Relaxed structures: TiSnS4

A uniaxial stress strained TiSnS4 along [010]. Positive strain is tensile. Indices refer to the conventional cell of the ordered crystal (Imma). The atoms and the rest of the lattice relaxed, so that the only stress is the imposed one.

TiSnS4 (Imma), -1% uniaxial strain along [010], relaxed in PBE (VASP):
{"group": "Imma", "cell": {"a": 6.982, "b": 7.361, "c": 10.435}, "sites": [["S", "8h", 0, 0.0182, 0.2474], ["S", "8i", 0.2446, 0.25, 0.0105], ["Sn", "4b", 0, 0, 0.5], ["Ti", "4c", 0.25, 0.25, 0.25]]}

TiSnS4 (Imma), -0.5% uniaxial strain along [010], relaxed in PBE (VASP):
{"group": "Imma", "cell": {"a": 6.981, "b": 7.398, "c": 10.41}, "sites": [["S", "8h", 0, 0.0192, 0.2471], ["S", "8i", 0.2451, 0.25, 0.0101], ["Sn", "4b", 0, 0, 0.5], ["Ti", "4c", 0.25, 0.25, 0.25]]}

TiSnS4 (Imma), +0.5% uniaxial strain along [010], relaxed in PBE (VASP):
{"group": "Imma", "cell": {"a": 6.98, "b": 7.472, "c": 10.358}, "sites": [["S", "8h", 0, 0.0212, 0.2463], ["S", "8i", 0.2461, 0.25, 0.0093], ["Sn", "4b", 0, 0, 0.5], ["Ti", "4c", 0.25, 0.25, 0.25]]}

TiSnS4 (Imma), +1% uniaxial strain along [010], relaxed in PBE (VASP):
{"group": "Imma", "cell": {"a": 6.98, "b": 7.51, "c": 10.332}, "sites": [["S", "8h", 0, 0.0222, 0.2459], ["S", "8i", 0.2466, 0.25, 0.0089], ["Sn", "4b", 0, 0, 0.5], ["Ti", "4c", 0.25, 0.25, 0.25]]}

TiSnS4 (Imma), +1% uniaxial strain along [010], other dimensions held, relaxed in PBE (VASP):
{"group": "Imma", "cell": {"a": 6.98, "b": 7.51, "c": 10.385}, "sites": [["S", "8h", 0, 0.0222, 0.2467], ["S", "8i", 0.2466, 0.25, 0.0097], ["Sn", "4b", 0, 0, 0.5], ["Ti", "4c", 0.25, 0.25, 0.25]]}
